Crystal record: BaZrAl8 (C2/m)

The starting structure is that of EuAl4 (I4/mmm), with Eu replaced by equal parts of Ba and Zr in one ordered arrangement.

How was it computed?
The geometry is from r2SCAN (VASP, 520 eV cutoff) under symmetry constraints. Values from the machine-learned potential MACE-MPA-0 follow a separate relaxation.

Computing times, on virtual CPUs of a shared Intel Xeon server
Method | k-points | One run
r2SCAN (VASP) | 8×8×5 | not given
r2SCAN (GPAW) | 8×8×5 | 9.7 min on 8 CPUs
LAK (VASP) | 8×8×5 | not given
MACE-MPA-0 | n/a | under 1 s on 1 CPU
One run is the wall time to compute the 10-atom cell from scratch, at fixed geometry with those k-points, plus any analysis of its bands, orbitals and charges, which differs between methods.

A machine-learned potential finds that this structure, once disturbed, distorts and gains at least 18 meV per atom. The density of states is a broadened average over interpolated bands, and can be 20% or more from the value at the Fermi level itself.

Where are the atoms?
The crystal is monoclinic (C2/m). Its primitive cell in POSCAR format:
BaZrAl8
1.0
-2.2915 5.9414 0.029
2.2915 5.9414 0.029
0 -2.7926 -7.6223
Al Zr Ba
8 1 1
Direct
0.2571 0.2571 0.3056
0.7865 0.7865 0.1072
0.6502 0.6502 0.3123
0.4206 0.4206 0.1555
0.2135 0.2135 0.8928
0.7429 0.7429 0.6944
0.5794 0.5794 0.8445
0.3498 0.3498 0.6877
0 0 0
0 0 0.5

What does the calculation predict?
Formation energy (eV/atom): r2SCAN gives −0.161, MACE-MPA-0 gives −0.131
Volume per atom (Å³): r2SCAN gives 20.72, MACE-MPA-0 gives 20.76
Bulk modulus (GPa): MACE-MPA-0 gives 64
Density of states at E_F (states/eV per atom): r2SCAN gives 0.34

It has no band gap in r2SCAN, and the states at the Fermi level are mainly Zr d and Al p.

What is known of its stability?
At 0 K, MACE-MPA-0 finds it unstable, with imaginary vibration in a supercell of 80 atoms (down to 68i cm⁻¹).